Relaxed structures: ZrCl4

In ZrCl4, a fraction x of the Cl atoms was replaced by Br. Every composition used one cell of 10 atoms with 8 of these sites, and the atoms and the lattice relaxed.

ZrBr2Cl2 (P2), relaxed in PBE+D3(BJ) (GPAW):
{"group": "P2", "cell": {"a": 6.34, "b": 7.64, "c": 6.435, "beta": 106.1}, "sites": [["Br", "2e", 0.2642, 0.8852, 0.7512], ["Br", "2e", 0.2758, 0.3701, 0.7314], ["Cl", "2e", 0.2215, 0.6409, 0.243], ["Cl", "2e", 0.233, 0.1042, 0.2139], ["Zr", "1a", 0, 0.8359, 0], ["Zr", "1c", 0.5, 0.1632, 0]]}

ZrBr3Cl (P1), relaxed in PBE+D3(BJ) (GPAW):
10
Lattice="-2.0968 -0.0329 -6.2628 -0.0635 7.6973 0.062 6.4535 -0.0534 -0.004" pbc="T T T"
Zr 2.711 6.373 -6.201
Cl -1.672 6.88 -4.861
Br 1.659 0.796 -4.762
Br -1.483 2.8 -4.638
Br 1.762 4.785 -4.549
Br 5.769 4.813 -1.579
Br 5.914 0.843 -1.517
Cl 2.565 2.734 -1.514
Br 2.63 6.788 -1.403
Zr 1.611 1.244 0
